Relaxed structures: Ca2Pd3Ga

The amount of Ta in Ca2Pd3Ga was varied, by putting it in place of one Ca atom in cells of 48, 24 and 12 atoms. In each cell the atoms and the lattice relaxed.

Ca2Pd3Ga (R-3m), relaxed in vdW-DF3-opt1 (Quantum ESPRESSO):
{"group": "R-3m", "cell": {"a": 5.589, "c": 12.234}, "sites": [["Ca", "6c", 0, 0, 0.3727], ["Ga", "3a", 0, 0, 0], ["Pd", "9d", 0, 0.5, 0.5]]}

Ta substituting for Ca in Ca2Pd3Ga (R-3m), 6.25% Ta, relaxed in r2SCAN (our DFT code):
{"group": "R3m", "cell": {"a": 11.207, "c": 24.576}, "sites": [["Ca", "3a", 0, 0, 0.3098], ["Ca", "3a", 0, 0, 0.6865], ["Ca", "3a", 0, 0, 0.8145], ["Ca", "9b", 0.0004, 0.5002, 0.8137], ["Ca", "9b", 0.0005, 0.5002, 0.1862], ["Ca", "9b", 0.1667, 0.3334, 0.6472], ["Ca", "9b", 0.167, 0.334, 0.0189], ["Ga", "3a", 0, 0, 0.0011], ["Ga", "3a", 0, 0, 0.4998], ["Ga", "9b", 0.167, 0.3341, 0.3334], ["Ga", "9b", 0.1686, 0.3373, 0.8343], ["Pd", "9b", 0.0831, 0.1663, 0.416], ["Pd", "9b", 0.084, 0.1681, 0.9171], ["Pd", "9b", 0.1631, 0.0815, 0.0884], ["Pd", "9b", 0.1671, 0.0836, 0.5835], ["Pd", "18c", 0.0006, 0.2504, 0.7501], ["Pd", "18c", 0.0015, 0.2443, 0.2488], ["Ta", "3a", 0, 0, 0.179]]}

Ta substituting for Ca in Ca2Pd3Ga (R-3m), 6.25% Ta, relaxed in PBEsol (our DFT code):
{"group": "R3m", "cell": {"a": 11.1, "c": 24.449}, "sites": [["Ca", "3a", 0, 0, 0.3111], ["Ca", "3a", 0, 0, 0.6867], ["Ca", "3a", 0, 0, 0.8139], ["Ca", "9b", 0.0001, 0.5, 0.6859], ["Ca", "9b", 0.0004, 0.5002, 0.8131], ["Ca", "9b", 0.0004, 0.5002, 0.1867], ["Ca", "9b", 0.1667, 0.3335, 0.6468], ["Ga", "3a", 0, 0, 0.0013], ["Ga", "3a", 0, 0, 0.4998], ["Ga", "9b", 0.1669, 0.3339, 0.3331], ["Ga", "9b", 0.1679, 0.3357, 0.8341], ["Pd", "9b", 0.0832, 0.1665, 0.4161], ["Pd", "9b", 0.084, 0.168, 0.9171], ["Pd", "9b", 0.1631, 0.0815, 0.0886], ["Pd", "9b", 0.1673, 0.0837, 0.5833], ["Pd", "18c", 0.0005, 0.2505, 0.75], ["Pd", "18c", 0.0014, 0.2436, 0.2485], ["Ta", "3a", 0, 0, 0.1818]]}

Ta substituting for Ca in Ca2Pd3Ga (R-3m), 6.25% Ta, relaxed in HSE06 (our DFT code):
{"group": "R3m", "cell": {"a": 11.311, "c": 24.5}, "sites": [["Ca", "3a", 0, 0, 0.3088], ["Ca", "3a", 0, 0, 0.6861], ["Ca", "3a", 0, 0, 0.8151], ["Ca", "9b", 0.0001, 0.5, 0.8145], ["Ca", "9b", 0.0003, 0.5002, 0.3142], ["Ca", "9b", 0.0004, 0.5002, 0.1856], ["Ca", "9b", 0.1674, 0.3349, 0.0185], ["Ga", "3a", 0, 0, 0.0002], ["Ga", "3a", 0, 0, 0.5], ["Ga", "9b", 0.1671, 0.3342, 0.3337], ["Ga", "9b", 0.17, 0.3401, 0.8345], ["Pd", "9b", 0.083, 0.1661, 0.4159], ["Pd", "9b", 0.0843, 0.1685, 0.9169], ["Pd", "9b", 0.1624, 0.0812, 0.0879], ["Pd", "9b", 0.1671, 0.0835, 0.5836], ["Pd", "18c", 0.0008, 0.2506, 0.7503], ["Pd", "18c", 0.0016, 0.2445, 0.2494], ["Ta", "3a", 0, 0, 0.1757]]}

Ta substituting for Ca in Ca2Pd3Ga (R-3m), 12.5% Ta, relaxed in r2SCAN (our DFT code):
{"group": "R3m", "cell": {"a": 11.155, "c": 12.281}, "sites": [["Ca", "3a", 0, 0, 0.6189], ["Ca", "9b", 0.0011, 0.5005, 0.3719], ["Ca", "9b", 0.1668, 0.3336, 0.9608], ["Ga", "3a", 0, 0, 0.0015], ["Ga", "9b", 0.0059, 0.5029, 0.0026], ["Pd", "9b", 0.0819, 0.1638, 0.1757], ["Pd", "9b", 0.1675, 0.0838, 0.8331], ["Pd", "18c", 0.0899, 0.4212, 0.1652], ["Ta", "3a", 0, 0, 0.3565]]}

Ta substituting for Ca in Ca2Pd3Ga (R-3m), 12.5% Ta, relaxed in PBEsol (our DFT code):
{"group": "R3m", "cell": {"a": 11.049, "c": 12.219}, "sites": [["Ca", "3a", 0, 0, 0.6207], ["Ca", "9b", 0.0004, 0.5002, 0.3726], ["Ca", "9b", 0.1667, 0.3334, 0.9598], ["Ga", "3a", 0, 0, 0.0018], ["Ga", "9b", 0.0047, 0.5023, 0.0018], ["Pd", "9b", 0.082, 0.164, 0.1757], ["Pd", "9b", 0.1677, 0.0838, 0.8332], ["Pd", "18c", 0.0902, 0.4216, 0.1646], ["Ta", "3a", 0, 0, 0.3605]]}

Ta substituting for Ca in Ca2Pd3Ga (R-3m), 12.5% Ta, relaxed in HSE06 (our DFT code):
{"group": "R3m", "cell": {"a": 11.251, "c": 12.256}, "sites": [["Ca", "3a", 0, 0, 0.6171], ["Ca", "9b", 0.0023, 0.5011, 0.371], ["Ca", "9b", 0.1668, 0.3337, 0.962], ["Ga", "3a", 0, 0, 0.0002], ["Ga", "9b", 0.0087, 0.5044, 0.0035], ["Pd", "9b", 0.0815, 0.1631, 0.1751], ["Pd", "9b", 0.1676, 0.0838, 0.8325], ["Pd", "18c", 0.0896, 0.4206, 0.1666], ["Ta", "3a", 0, 0, 0.3509]]}

Ta substituting for Ca in Ca2Pd3Ga (R-3m), 25% Ta, relaxed in r2SCAN (our DFT code):
12
Lattice="-5.5275 0 0 2.7638 4.787 0 2.7638 1.5957 -8.1692" pbc="T T T"
Ga -2.764 1.596 -8.12
Ca 2.764 4.787 -7.711
Pd -1.395 2.386 -6.01
Pd 1.395 2.386 -6.01
Pd 0 4.802 -6.01
Ca 2.764 4.787 -4.562
Ga 0 3.191 -4.027
Ta -2.764 1.596 -3.782
Pd 0 1.575 -2.087
Pd -1.4 4 -2.087
Pd 1.4 4 -2.087
Ca -2.764 1.596 -0.606

Ta substituting for Ca in Ca2Pd3Ga (R-3m), 25% Ta, relaxed in PBEsol (our DFT code):
12
Lattice="-5.4737 0 0 2.7369 4.7404 0 2.7369 1.5801 -8.1346" pbc="T T T"
Ga -2.737 1.58 -8.097
Ca 2.737 4.74 -7.668
Pd -1.382 2.363 -5.99
Pd 1.382 2.363 -5.99
Pd 0 4.756 -5.99
Ca 2.737 4.74 -4.558
Ga 0 3.16 -4.018
Ta -2.737 1.58 -3.732
Pd 0 1.561 -2.083
Pd -1.385 3.96 -2.083
Pd 1.385 3.96 -2.083
Ca -2.737 1.58 -0.585

Ta substituting for Ca in Ca2Pd3Ga (R-3m), 25% Ta, relaxed in vdW-DF3-opt1 (Quantum ESPRESSO):
12
Lattice="-5.4926 0 0 2.7463 4.7568 0 2.7463 1.5856 -8.1311" pbc="T T T"
Ga -2.746 1.586 -8.094
Ca 2.746 4.757 -7.662
Pd -1.384 2.372 -5.995
Pd 1.384 2.372 -5.995
Pd 0 4.77 -5.995
Ca 2.746 4.757 -4.548
Ga 0 3.171 -4.015
Ta -2.746 1.586 -3.737
Pd 0 1.568 -2.074
Pd -1.389 3.973 -2.074
Pd 1.389 3.973 -2.074
Ca -2.746 1.586 -0.588

Ta substituting for Ca in Ca2Pd3Ga (R-3m), 25% Ta, relaxed in HSE06 (our DFT code):
12
Lattice="-5.5691 0 0 2.7845 4.823 0 2.7845 1.6077 -8.1499" pbc="T T T"
Ga -2.785 1.608 -8.097
Ca 2.785 4.823 -7.701
Pd -1.408 2.403 -5.992
Pd 1.408 2.403 -5.992
Pd 0 4.841 -5.992
Ca 2.785 4.823 -4.531
Ga 0 3.215 -4.007
Ta -2.785 1.608 -3.829
Pd 0 1.588 -2.069
Pd -1.409 4.029 -2.069
Pd 1.409 4.029 -2.069
Ca -2.785 1.608 -0.625
